Relaxed structures: Ti5Se3S

In Ti5Se3S, every Ti atom was replaced by Zr, Nb or Hf. Each began in the structure of Ti5Se3S, and the atoms and the lattice relaxed within its symmetry.

Ti5Se3S (Cm), relaxed in optPBE-vdW (VASP):
{"group": "Cm", "cell": {"a": 13.646, "b": 3.479, "c": 9.558, "beta": 134.3}, "sites": [["S", "2a", 0.2426, 0.5, 0.8025], ["Se", "2a", 0.0544, 0, 0.3352], ["Se", "2a", 0.2693, 0, 0.2111], ["Se", "2a", 0.4414, 0.5, 0.6634], ["Ti", "2a", 0.1297, 0.5, 0.9269], ["Ti", "2a", 0.1884, 0.5, 0.318], ["Ti", "2a", 0.3062, 0, 0.6834], ["Ti", "2a", 0.3684, 0, 0.06], ["Ti", "2a", 0.4997, 0.5, 0.9995]]}

Zr5Se3S (Cm), relaxed in PBEsol (Quantum ESPRESSO):
{"group": "Cm", "cell": {"a": 14.51, "b": 3.585, "c": 10.14, "beta": 134.19}, "sites": [["S", "2a", 0.245, 0.5, 0.8028], ["Se", "2a", 0.0521, 0, 0.33], ["Se", "2a", 0.2676, 0, 0.2113], ["Se", "2a", 0.4423, 0.5, 0.6667], ["Zr", "2a", 0.0005, 0, 0.9997], ["Zr", "2a", 0.1309, 0.5, 0.9261], ["Zr", "2a", 0.1921, 0.5, 0.3253], ["Zr", "2a", 0.3025, 0, 0.6758], ["Zr", "2a", 0.367, 0, 0.0622]]}

Zr5Se3S (Cm), relaxed in optPBE-vdW (VASP):
{"group": "Cm", "cell": {"a": 14.733, "b": 3.651, "c": 10.255, "beta": 134.1}, "sites": [["S", "2a", 0.2445, 0.5, 0.6879], ["Se", "2a", 0.0509, 0, 0.7695], ["Se", "2a", 0.2678, 0, 0.3229], ["Se", "2a", 0.4438, 0.5, 0.2228], ["Zr", "2a", 0.0004, 0, 0.0012], ["Zr", "2a", 0.1314, 0.5, 0.3365], ["Zr", "2a", 0.1901, 0.5, 0.0552], ["Zr", "2a", 0.3045, 0, 0.933], ["Zr", "2a", 0.3666, 0, 0.6712]]}

Nb5Se3S (Cm), relaxed in PBEsol (Quantum ESPRESSO):
{"group": "Cm", "cell": {"a": 13.764, "b": 3.369, "c": 9.672, "beta": 134.04}, "sites": [["Nb", "2a", 0.1266, 0.5, 0.9207], ["Nb", "2a", 0.1936, 0.5, 0.3228], ["Nb", "2a", 0.301, 0, 0.6801], ["Nb", "2a", 0.3735, 0, 0.0671], ["Nb", "2a", 0.4999, 0.5, 0.998], ["S", "2a", 0.2318, 0.5, 0.7929], ["Se", "2a", 0.0553, 0, 0.3446], ["Se", "2a", 0.2772, 0, 0.2184], ["Se", "2a", 0.4411, 0.5, 0.6553]]}

Nb5Se3S (Cm), relaxed in optPBE-vdW (VASP):
{"group": "Cm", "cell": {"a": 13.965, "b": 3.434, "c": 9.795, "beta": 133.94}, "sites": [["Nb", "2a", 0.1267, 0.5, 0.9352], ["Nb", "2a", 0.1967, 0.5, 0.3186], ["Nb", "2a", 0.3086, 0, 0.6781], ["Nb", "2a", 0.3731, 0, 0.0774], ["Nb", "2a", 0.5, 0.5, 0.002], ["S", "2a", 0.269, 0, 0.208], ["Se", "2a", 0.0585, 0, 0.3463], ["Se", "2a", 0.2225, 0.5, 0.7811], ["Se", "2a", 0.4449, 0.5, 0.6533]]}

Hf5Se3S (Cm), relaxed in PBEsol (Quantum ESPRESSO):
{"group": "Cm", "cell": {"a": 14.458, "b": 3.454, "c": 10.13, "beta": 134.16}, "sites": [["Hf", "2a", 0.0002, 0, 0.9992], ["Hf", "2a", 0.1325, 0.5, 0.928], ["Hf", "2a", 0.1939, 0.5, 0.329], ["Hf", "2a", 0.3013, 0, 0.6727], ["Hf", "2a", 0.3654, 0, 0.0609], ["S", "2a", 0.2401, 0.5, 0.7955], ["Se", "2a", 0.0497, 0, 0.3311], ["Se", "2a", 0.2721, 0, 0.2181], ["Se", "2a", 0.4449, 0.5, 0.6654]]}

Hf5Se3S (Cm), relaxed in optPBE-vdW (VASP):
{"group": "Cm", "cell": {"a": 14.686, "b": 3.5, "c": 10.279, "beta": 134.08}, "sites": [["Hf", "2a", 0.1357, 0.5, 0.9407], ["Hf", "2a", 0.1977, 0.5, 0.3277], ["Hf", "2a", 0.307, 0, 0.6703], ["Hf", "2a", 0.3665, 0, 0.0705], ["Hf", "2a", 0.4998, 0.5, 0.0008], ["S", "2a", 0.2612, 0, 0.2073], ["Se", "2a", 0.0532, 0, 0.3351], ["Se", "2a", 0.227, 0.5, 0.7795], ["Se", "2a", 0.4519, 0.5, 0.6682]]}

Hf5Se3S (Cm), held on the lattice of Ti5Se3S, relaxed in r2SCAN (VASP):
{"group": "Cm", "cell": {"a": 13.585, "b": 3.462, "c": 9.527, "beta": 134.43}, "sites": [["Hf", "2a", 0.0002, 0, 0.9993], ["Hf", "2a", 0.1351, 0.5, 0.9334], ["Hf", "2a", 0.1891, 0.5, 0.3277], ["Hf", "2a", 0.3053, 0, 0.672], ["Hf", "2a", 0.3629, 0, 0.0558], ["S", "2a", 0.2295, 0.5, 0.7792], ["Se", "2a", 0.044, 0, 0.3398], ["Se", "2a", 0.2824, 0, 0.2349], ["Se", "2a", 0.4516, 0.5, 0.6579]]}

Hf5Se3S (Cm), held on the lattice of Ti5Se3S, relaxed in PBEsol (Quantum ESPRESSO):
{"group": "Cm", "cell": {"a": 13.436, "b": 3.395, "c": 9.413, "beta": 134.27}, "sites": [["Hf", "2a", 0.0003, 0, 0.9994], ["Hf", "2a", 0.1359, 0.5, 0.9347], ["Hf", "2a", 0.188, 0.5, 0.3283], ["Hf", "2a", 0.3062, 0, 0.6711], ["Hf", "2a", 0.3622, 0, 0.0546], ["S", "2a", 0.226, 0.5, 0.7737], ["Se", "2a", 0.0422, 0, 0.3437], ["Se", "2a", 0.286, 0, 0.2406], ["Se", "2a", 0.4532, 0.5, 0.6541]]}

Hf5Se3S (Cm), held on the lattice of Ti5Se3S, relaxed in optPBE-vdW (VASP):
{"group": "Cm", "cell": {"a": 13.648, "b": 3.479, "c": 9.558, "beta": 134.3}, "sites": [["Hf", "2a", 0.0002, 0, 0.9993], ["Hf", "2a", 0.136, 0.5, 0.935], ["Hf", "2a", 0.1875, 0.5, 0.3279], ["Hf", "2a", 0.3068, 0, 0.6717], ["Hf", "2a", 0.3621, 0, 0.054], ["S", "2a", 0.2267, 0.5, 0.7745], ["Se", "2a", 0.0422, 0, 0.3433], ["Se", "2a", 0.2851, 0, 0.2395], ["Se", "2a", 0.4534, 0.5, 0.6547]]}
